MgZn4O5 (I-4m2)

The starting structure is that of ZnO (F-43m), with 1/5 of the Zn replaced by Mg in one ordered arrangement.

Method
PBEsol: plane-wave DFT (VASP), gave the structure
MACE-MPA-0: machine-learned potential, relaxed for itself

Computing times, on virtual CPUs of a shared server
Method | k-points | One run
PBEsol (VASP) | 8×8×8 | 3.4 min on 1 CPU
MACE-MPA-0 | n/a | under 1 s on 1 CPU
One run is the wall time to compute the 10-atom cell from scratch, at fixed geometry with those k-points, plus any analysis of its bands, orbitals and charges, which differs between methods.

Structure
data_MgZn4O5
_symmetry_space_group_name_H-M 'I-4m2'
_symmetry_Int_Tables_number 119
_cell_length_a 3.235
_cell_length_b 3.235
_cell_length_c 22.638
_cell_angle_alpha 90
_cell_angle_beta 90
_cell_angle_gamma 90
loop_
_atom_site_label
_atom_site_fract_x
_atom_site_fract_y
_atom_site_fract_z
O1 0 0.5 0.1499
O2 0.5 0 0.0494
O3 0.5 0 0.25
Mg1 0 0 0.5
Zn1 0 0 0.3001
Zn2 0 0 0.0997

Mg has 4 O at 1.97 Å; Zn has 4 O at 1.97 to 1.98 Å.

Properties
Property | PBEsol | MACE-MPA-0
Band gap (eV) | 0.99 | n/a
Formation energy (eV/atom) | −1.725 | −1.805
Volume per atom (Å³) | 11.84 | 12.38
Bulk modulus (GPa) | n/a | 127
Harmonic-mean electron mass (m_e) | 0.182 | n/a
Harmonic-mean hole mass (m_e) | 0.60 | n/a

In PBEsol the gap is direct; the valence edge is mainly O p and Zn d; the conduction edge is mainly Zn s and O s.

Stability
At 0 K, MACE-MPA-0 finds no imaginary vibration in a supercell of 40 atoms.